Relaxed structures: Zr2TiSnN4Cl4

One point defect at a time was put into Zr2TiSnN4Cl4: Ti-on-Zr antisite; Zr interstitial. The perfect cell has 36 atoms. Its lattice was held, and the atoms relaxed.

A neutral Ti-on-Zr antisite in Zr2TiSnN4Cl4 (Fmm2), 36-atom cell, relaxed in PBE+D3(BJ):
36
Lattice="0 8.0985 0 0 4.0493 -8.0555 -10.4733 4.0493 0" pbc="T T T"
N -5.251 6.052 -7.665
N -1.727 6.085 -7.679
N -8.746 10.112 -7.679
N -5.222 10.145 -7.665
N -1.666 10.098 -7.629
N -8.807 14.198 -7.629
Ti -5.237 8.099 -7.32
Ti -8.765 12.142 -7.342
Ti -1.708 12.153 -7.342
Sn -8.735 8.116 -7.023
Sn -1.738 8.081 -7.023
Sn -5.237 12.148 -7.011
Cl -3.409 4.056 -5.325
Cl -0.085 4.099 -5.331
Cl -6.908 8.112 -5.32
Cl -3.565 8.085 -5.32
Cl -10.389 12.098 -5.331
Cl -7.064 12.141 -5.325
Cl -8.707 6.036 -2.831
Cl -5.193 6.112 -2.804
Cl -5.28 10.085 -2.804
Cl -1.767 10.161 -2.831
Cl -1.623 5.995 -2.678
Cl -8.85 10.202 -2.678
Zr -3.509 2.006 -0.898
Zr 0 2.025 -0.929
Zr -6.965 6.093 -0.898
Zr -3.435 6.063 -0.894
Zr -7.038 10.134 -0.894
Ti 0 6.074 -0.701
N -10.331 8.141 -0.408
N -7.149 8.111 -0.355
N -3.324 8.086 -0.355
N -0.143 8.056 -0.408
N -3.619 4.041 -0.337
N -6.855 4.057 -0.337

A neutral Zr interstitial in Zr2TiSnN4Cl4 (Fmm2), 36-atom cell, relaxed in PBE+D3(BJ):
37
Lattice="0 8.0985 0 0 4.0493 -8.0555 -10.4733 4.0493 0" pbc="T T T"
N -8.752 10.196 -7.776
Ti -8.818 12.146 -7.763
N -8.747 14.087 -7.776
N -5.31 5.964 -7.593
N -1.766 6.086 -7.617
N -1.777 10.129 -7.608
N -5.306 10.217 -7.547
Ti -5.245 8.078 -7.183
Ti -1.817 12.141 -7.232
Sn -8.748 8.093 -6.794
Sn -5.053 12.15 -6.788
Sn -1.958 8.088 -6.406
Cl -9.91 12.122 -5.568
Cl -6.931 12.186 -5.352
Cl -3.243 4.048 -5.138
Cl -4.301 7.875 -5.047
Cl -0.151 4.016 -4.557
Cl -7.121 8.395 -4.467
Cl -8.759 5.605 -2.857
Zr -8.818 8.104 -2.774
Cl -8.844 10.639 -2.804
Cl -5.23 5.824 -2.698
Cl -1.86 6.273 -2.738
Cl -1.844 9.869 -2.749
Cl -5.192 10.393 -2.719
N -7.423 8.097 -1.19
N -10.158 8.099 -1.114
Zr -0.143 1.926 -0.8
Zr -3.491 2.048 -0.793
Zr -6.951 6.009 -0.792
Zr -3.498 6.049 -0.776
Zr -0.142 6.165 -0.792
Zr -6.956 10.191 -0.822
N -6.853 4.044 -0.184
N -3.407 8.101 -0.234
N -0.131 8.098 -0.154
N -3.71 4.046 -0.149
